Rb2K2CdP2 (R-3m)

The starting structure is a calculated one, made by putting other elements into a structure from the Materials Project or the Crystallography Open Database and relaxing it with the learned potential PET-OMat.

Structure relaxed by r2SCAN in the program VASP. Also run on that structure: the hybrid HSE06 (VASP).

Computing times, on virtual CPUs of a shared Intel Xeon server
Method | k-points | One run
r2SCAN (VASP) | 5×5×5 | not given
TASK (GPAW) | 5×5×5 | 8.9 min on 2 CPUs
HSE06 (VASP) | 3×3×3 | not given
One run is the wall time to compute the 7-atom cell from scratch, at fixed geometry with those k-points, plus any analysis of its bands, orbitals and charges, which differs between methods.

The formation energy's elemental references include orthorhombic P. For the thermal conductivity, force constants were fitted to randomly displaced supercells, with k-meshes of their own, for the phonons' Boltzmann equation with three-phonon, four-phonon and isotope scattering. The crystal is perfect, ordered and at its 0 K volume, and conduction and scattering by electrons are left out. With r2SCAN or PBEsol, half of about 90 measured crystals came within a fifth and nine in ten within a factor of 2, not counting the softest and most anharmonic, for which no value is given. Heat that tunnels between modes is added, by Wigner's formula. Where no program gave Born charges under r2SCAN, PBEsol's were used, which in eleven tests changed a value by up to 4%. Where vibrations are sensitive to thermal motion, as here, PBEsol has typically come out a sixth too low. A random alloy can conduct several times less than an ordered one, and tens of times less if its masses differ widely. A learned potential lacks long-range dipole forces, and is typically 10 to 25% from DFT.

Property | Method and value
Band gap (eV) | r2SCAN gives 1.04, HSE06 gives 1.36
Formation energy (eV/atom) | r2SCAN gives −0.446
Volume per atom (Å³) | r2SCAN gives 38.34
Mean lattice thermal conductivity at 300 K (W/(m K)) | r2SCAN gives 0.828

In r2SCAN the gap is indirect; the valence edge is mainly P p. TASK in the program GPAW disagrees on the band gap, giving 2.58 eV. LDA in the program GPAW disagrees on the band gap, giving 0.57 eV. mBJ in the program VASP has no result, as it failed a test of convergence. The hybrid M06 in the program VASP has no result, as it failed a test of convergence.

At 0 K, r2SCAN finds no imaginary vibration at the zone centre.

{"space_group": "R-3m (No. 166, hexagonal axes)", "abc_angstrom": [5.878, 5.878, 26.905], "angles": [90, 90, 120], "sites": [["P", "6c", 0, 0, 0.0892], ["K", "6c", 0, 0, 0.2081], ["Rb", "6c", 0, 0, 0.3921], ["Cd", "3a", 0, 0, 0]]}